Monoclinic HfTiNbWN4 from first principles

HfTiNbWN4 was built from HfTiNb2N4 (P2/m; itself made from HfN by substitution) by making a 1 + 1 superlattice of Nb and Ta (010) planes ({11-20} on the underlying hexagonal axes), then replacing Ta by W.

Method
VASP relaxed the cell in PBEsol, with PBE PAW potentials (N, Ti_sv, Nb_sv, Hf_pv, W_sv), a 520 eV cutoff, Gaussian smearing of 0.1 eV. A copy was also relaxed with the machine-learned potential PET-OMat-S.

Computing times, on virtual CPUs of a shared server
Method | k-points | One run
PBEsol (VASP) | 12×7×7 | 2.3 min on 2 CPUs
r2SCAN (VASP) | 12×7×7 | 5.3 min on 2 CPUs
PET-OMat-S | n/a | under 1 s on 1 CPU
One run is the wall time to compute the 8-atom cell from scratch, at fixed geometry with those k-points, plus any analysis of its bands, orbitals and charges, which differs between methods.

A machine-learned potential finds that this structure, once disturbed, distorts and gains at least 32 meV per atom. The density of states is a broadened average over interpolated bands, and can be 20% or more from the value at the Fermi level itself.

Structure
{"space_group": "P2/m (No. 10)", "abc_angstrom": [5.306, 3.075, 5.346], "angles": [90, 109.37, 90], "sites": [["N", "2m", 0.2533, 0, 0.7443], ["N", "2n", 0.2574, 0.5, 0.2571], ["Ti", "1g", 0.5, 0, 0.5], ["W", "1a", 0, 0, 0], ["Nb", "1e", 0.5, 0.5, 0], ["Hf", "1f", 0, 0.5, 0.5]]}

Properties
Formation energy (eV/atom): PBEsol gives −1.311, PET-OMat-S gives −1.111
Volume per atom (Å³): PBEsol gives 10.29, PET-OMat-S gives 10.68
Bulk modulus (GPa): PET-OMat-S gives 293
Density of states at E_F (states/eV per atom): PBEsol gives 0.43

It has no band gap in PBEsol.

Stability
At 0 K, PET-OMat-S finds it unstable, with imaginary vibration at the zone centre (down to 197i cm⁻¹).